Relaxed structures: Ga2S2Te

In Ga2S2Te, one S atom in 12 was replaced by Se, Br or Sb. All runs used one cell of 30 atoms, in which the atoms and the lattice relaxed.

Se substituting for S in Ga2S2Te (I41md), 1 in 12, relaxed in r2SCAN:
30
Lattice="0 7.1539 0.0283 7.1596 0 0 -3.5798 -3.6379 -15.4294" pbc="T T T"
Te 0 -0.021 -14.451
S 3.58 1.643 -13.149
Se 3.58 -1.891 -13.04
Ga -1.973 -0.037 -12.824
Ga 1.973 -0.037 -12.824
Te 0 3.583 -11.855
S -1.708 0.006 -10.539
S 1.708 0.006 -10.539
Ga 0 -1.583 -10.261
Ga 0 1.588 -10.25
Te 3.58 3.56 -9.294
S 0 -1.878 -7.983
S 0 1.856 -7.968
Ga -1.586 3.564 -7.684
Ga 1.586 3.564 -7.684
Te 3.58 -0.015 -6.761
S 1.869 3.556 -5.405
S 5.291 3.556 -5.405
Ga 3.58 1.968 -5.138
Ga 3.58 5.142 -5.126
Te 0 -0.027 -4.207
S 3.58 1.679 -2.86
S 3.58 5.412 -2.845
Ga 1.992 -0.033 -2.593
Ga 5.168 -0.033 -2.593
Te 0 3.548 -1.622
S 1.713 -0.037 -0.315
S 5.447 -0.037 -0.315
Ga 0 1.549 -0.021
Ga 0 5.535 -0.005

Se substituting for S in Ga2S2Te (I41md), 1 in 12, relaxed in PBEsol:
30
Lattice="0 7.0806 0.033 7.0863 0 0 -3.5432 -3.6114 -15.2416" pbc="T T T"
Te 0 -0.031 -14.32
S 3.543 1.635 -12.962
Se 3.543 -1.917 -12.847
Ga -1.949 -0.054 -12.667
Ga 1.949 -0.054 -12.667
Te 0 3.55 -11.756
S -1.715 0.003 -10.383
S 1.715 0.003 -10.383
Ga 0 -1.572 -10.135
Ga 0 1.575 -10.127
Te 3.543 3.522 -9.227
S 0 -1.837 -7.859
S 0 1.809 -7.845
Ga -1.574 3.524 -7.589
Ga 1.574 3.524 -7.589
Te 3.543 -0.018 -6.727
S 1.825 3.515 -5.311
S 5.261 3.515 -5.311
Ga 3.543 1.939 -5.075
Ga 3.543 5.09 -5.06
Te 0 -0.029 -4.203
S 3.543 1.682 -2.798
S 3.543 5.329 -2.781
Ga 1.966 -0.036 -2.563
Ga 5.12 -0.036 -2.563
Te 0 3.51 -1.647
S 1.72 -0.038 -0.285
S 5.366 -0.038 -0.285
Ga 0 1.536 -0.017
Ga 0 5.471 -0.004

Se substituting for S in Ga2S2Te (I41md), 1 in 12, relaxed in HSE06:
30
Lattice="0 7.1736 0.0299 7.1817 0 0 -3.5908 -3.651 -15.5176" pbc="T T T"
Te 0 -0.027 -14.513
S 3.591 1.633 -13.233
Se 3.591 -1.893 -13.121
Ga -1.979 -0.041 -12.895
Ga 1.979 -0.041 -12.895
Te 0 3.598 -11.904
S -1.702 0.008 -10.607
S 1.702 0.008 -10.607
Ga 0 -1.586 -10.317
Ga 0 1.595 -10.31
Te 3.591 3.571 -9.329
S 0 1.872 -8.023
S 0 5.281 -8.006
Ga -1.592 3.575 -7.727
Ga 1.592 3.575 -7.727
Te 3.591 -0.017 -6.783
S 1.885 3.565 -5.445
S 5.297 3.565 -5.445
Ga 3.591 1.972 -5.167
Ga 3.591 5.156 -5.154
Te 0 -0.03 -4.213
S 3.591 1.671 -2.886
S 3.591 5.436 -2.87
Ga 1.997 -0.035 -2.608
Ga 5.184 -0.035 -2.608
Te 0 3.554 -1.612
S 1.708 -0.04 -0.326
S 5.474 -0.04 -0.326
Ga 0 1.55 -0.019
Ga 0 5.546 -0.005

Br substituting for S in Ga2S2Te (I41md), 1 in 12, relaxed in r2SCAN:
30
Lattice="0 7.1813 0.0539 7.2733 0 0 -3.6367 -3.7073 -15.3898" pbc="T T T"
Ga 3.637 1.855 -15.318
Te 0 -0.13 -14.39
Br 3.637 -2.115 -13.026
S 3.637 1.729 -13.034
Ga -1.978 0.069 -12.796
Ga 1.978 0.069 -12.796
Te 0 3.53 -11.796
S -1.715 -0.041 -10.504
S 1.715 -0.041 -10.504
Ga 0 -1.627 -10.266
Ga 0 1.533 -10.185
Te 3.637 3.535 -9.228
S 0 1.848 -7.903
S 0 5.258 -7.924
Ga -1.599 3.555 -7.649
Ga 1.599 3.555 -7.649
Te 3.637 -0.029 -6.75
S 1.922 3.553 -5.369
S 5.351 3.553 -5.369
Ga 3.637 1.962 -5.129
Ga 3.637 5.14 -5.102
Te 0 -0.051 -4.181
S 3.637 1.642 -2.851
S 3.637 5.415 -2.814
Ga 2.034 -0.066 -2.601
Ga 5.239 -0.066 -2.601
Te 0 3.58 -1.558
S 1.73 -0.053 -0.312
S 5.543 -0.053 -0.312
Ga 0 1.488 -0.108

Br substituting for S in Ga2S2Te (I41md), 1 in 12, relaxed in PBEsol:
30
Lattice="0 7.0767 0.0376 7.152 0 0 -3.576 -3.6195 -15.2527" pbc="T T T"
Te 0 -0.099 -14.334
S 3.576 1.705 -12.94
Br 3.576 -2.019 -12.836
Ga -1.921 0.077 -12.661
Ga 1.921 0.077 -12.661
Te 0 3.478 -11.755
S -1.725 -0.041 -10.382
S 1.725 -0.041 -10.382
Ga 0 -1.618 -10.157
Ga 0 1.527 -10.092
Te 3.576 3.495 -9.213
S 0 -1.858 -7.878
S 0 1.786 -7.821
Ga -1.585 3.504 -7.585
Ga 1.585 3.504 -7.585
Te 3.576 -0.019 -6.741
S 1.851 3.509 -5.305
S 5.301 3.509 -5.305
Ga 3.576 1.936 -5.083
Ga 3.576 5.083 -5.065
Te 0 -0.033 -4.194
S 3.576 1.666 -2.804
S 3.576 5.314 -2.777
Ga 1.994 -0.053 -2.572
Ga 5.158 -0.053 -2.572
Te 0 3.591 -1.689
S 1.738 -0.026 -0.281
S 5.414 -0.026 -0.281
Ga 0 1.538 -0.137
Ga 0 5.501 0.014

Br substituting for S in Ga2S2Te (I41md), 1 in 12, relaxed in HSE06:
30
Lattice="0 7.1983 0.065 7.2954 0 0 -3.6477 -3.7389 -15.5198" pbc="T T T"
Ga 3.648 1.823 -15.442
Te 0 -0.159 -14.47
Br 3.648 -2.142 -13.165
S 3.648 1.712 -13.153
Ga -1.982 0.057 -12.889
Ga 1.982 0.057 -12.889
Te 0 3.535 -11.858
S -1.709 -0.048 -10.593
S 1.709 -0.048 -10.593
Ga 0 -1.638 -10.344
Ga 0 1.533 -10.256
Te 3.648 3.538 -9.27
S 0 1.855 -7.969
S 0 5.252 -7.987
Ga -1.605 3.556 -7.701
Ga 1.605 3.556 -7.701
Te 3.648 -0.034 -6.786
S 1.939 3.554 -5.417
S 5.357 3.554 -5.417
Ga 3.648 1.958 -5.169
Ga 3.648 5.145 -5.139
Te 0 -0.057 -4.199
S 3.648 1.622 -2.889
S 3.648 5.427 -2.846
Ga 2.038 -0.078 -2.627
Ga 5.257 -0.078 -2.627
Te 0 3.581 -1.551
S 1.724 -0.066 -0.336
S 5.572 -0.066 -0.336
Ga 0 1.483 -0.109

Sb substituting for S in Ga2S2Te (I41md), 1 in 12, spin-polarized, relaxed in r2SCAN:
30
Lattice="0 7.0977 0.1073 7.2314 0 0 -3.6157 -3.7771 -15.7454" pbc="T T T"
Te 0 0.091 -14.606
S 3.616 1.42 -13.45
Sb 3.616 -2.248 -13.182
Ga -1.948 -0.212 -12.981
Ga 1.948 -0.212 -12.981
Te 0 3.572 -11.948
S -1.711 0.012 -10.682
S 1.711 0.012 -10.682
Ga 0 -1.559 -10.38
Ga 0 1.558 -10.361
Te 3.616 3.486 -9.343
S 0 -1.894 -8.113
S 0 1.803 -8.075
Ga -1.597 3.495 -7.748
Ga 1.597 3.495 -7.748
Te 3.616 -0.065 -6.893
S 1.895 3.462 -5.477
S 5.336 3.462 -5.477
Ga 3.616 1.879 -5.228
Ga 3.616 5.037 -5.183
Te 0 -0.094 -4.306
S 3.616 1.574 -2.957
S 3.616 5.273 -2.906
Ga 2.01 -0.13 -2.703
Ga 5.222 -0.13 -2.703
Te 0 3.436 -1.674
S 1.724 6.957 -0.327
S 5.508 6.957 -0.327
Ga 0 1.456 -0.038
Ga 0 5.395 -0.036

Sb substituting for S in Ga2S2Te (I41md), 1 in 12, spin-polarized, relaxed in PBEsol:
30
Lattice="0 7.0149 0.1092 7.1278 0 0 -3.5639 -3.7405 -15.5222" pbc="T T T"
Ga 3.564 -2.293 -15.494
Te 0 -0.13 -14.489
S 3.564 1.429 -13.227
Sb 3.564 -2.356 -12.886
Ga -1.936 -0.249 -12.818
Ga 1.936 -0.249 -12.818
Te 0 3.579 -11.873
S -1.719 0.034 -10.53
S 1.719 0.034 -10.53
Ga 0 1.583 -10.251
Ga 0 -1.517 -10.248
Te 3.564 3.444 -9.265
S 0 -1.832 -7.985
S 0 1.764 -7.96
Ga -1.578 3.463 -7.639
Ga 1.578 3.463 -7.639
Te 3.564 -0.051 -6.849
S 1.836 3.431 -5.369
S 5.292 3.431 -5.369
Ga 3.564 1.86 -5.15
Ga 3.564 4.997 -5.105
Te 0 -0.082 -4.287
S 3.564 1.594 -2.881
S 3.564 5.191 -2.829
Ga 1.974 -0.119 -2.649
Ga 5.154 -0.119 -2.649
Te 0 3.382 -1.668
S 1.733 6.878 -0.274
S 5.395 6.878 -0.274
Ga 0 5.335 -0.026

Sb substituting for S in Ga2S2Te (I41md), 1 in 12, spin-polarized, relaxed in r2SCAN+D3(BJ)-ATM:
30
Lattice="0 7.0455 0.1025 7.1841 0 0 -3.592 -3.7407 -15.6081" pbc="T T T"
Te 0 0.08 -14.514
S 3.592 1.43 -13.324
Sb 3.592 -2.243 -13.05
Ga -1.934 -0.206 -12.876
Ga 1.934 -0.206 -12.876
Te 0 3.543 -11.879
S -1.713 0.015 -10.583
S 1.713 0.015 -10.583
Ga 0 -1.549 -10.296
Ga 0 1.551 -10.272
Te 3.592 3.455 -9.285
S 0 -1.865 -8.034
S 0 1.777 -7.993
Ga -1.587 3.472 -7.681
Ga 1.587 3.472 -7.681
Te 3.592 -0.063 -6.86
S 1.869 3.44 -5.416
S 5.315 3.44 -5.416
Ga 3.592 1.866 -5.183
Ga 3.592 5.006 -5.138
Te 0 -0.094 -4.291
S 3.592 1.582 -2.918
S 3.592 5.226 -2.867
Ga 1.995 -0.123 -2.676
Ga 5.189 -0.123 -2.676
Te 0 3.421 -1.694
S 1.725 6.916 -0.311
S 5.459 6.916 -0.311
Ga 0 1.463 -0.035
Ga 0 5.363 -0.039
